Orthorhombic TiTaNiAl9 from first principles

This crystal was derived from TiTaNbAl9 (Fmm2; itself made from NbAl3 by substitution) by replacing Nb by Ni.

The geometry is from PBE (VASP, 450 eV cutoff) under symmetry constraints. Values from the machine-learned potential PET-OMat-S and revTPSS (VASP) follow a separate relaxation.

Computing times, on virtual CPUs of a shared server
Method | k-points | One run
PBE (VASP) | 6×6×6 | 3.9 min on 1 CPU
revTPSS (VASP) | 6×6×6 | 4.7 min on 8 CPUs
PET-OMat-S | n/a | under 1 s on 1 CPU
One run is the wall time to compute the 12-atom cell from scratch, at fixed geometry with those k-points, plus any analysis of its bands, orbitals and charges, which differs between methods.

A machine-learned potential finds that this structure, once disturbed, distorts and gains at least 36 meV per atom. The density of states is a broadened average over interpolated bands, and can be 20% or more from the value at the Fermi level itself. The properties listed below are for a state with no moment on Ni.

Orthorhombic, Fmm2 (No. 42), with a = 5.462 Å, b = 8.311 Å, c = 16.482 Å
Al 4a (0, 0, 0.4957), 8b (1/4, 1/4, 0.0853), 4a (0, 0, 0.1700), 8b (1/4, 1/4, 0.2510), 4a (0, 0, 0.8346), 8b (1/4, 1/4, 0.4175)
Ti 4a (0, 0, 0.6681)
Ni 4a (0, 0, 0.3212)
Ta 4a (0, 0, 0.0028)

Formation energy (eV/atom): PBE gives −0.260, PET-OMat-S gives −0.261
Volume per atom (Å³): PBE gives 15.59, PET-OMat-S gives 15.54, revTPSS gives 15.18
Density of states within 0.4 eV of E_F (states/eV per atom): PBE gives 0.49, revTPSS gives 0.48

It has no band gap in PBE, and the states at the Fermi level are mainly Ti d and Ni d.

At 0 K, PET-OMat-S finds it unstable, with imaginary vibration at the zone centre (down to 38i cm⁻¹).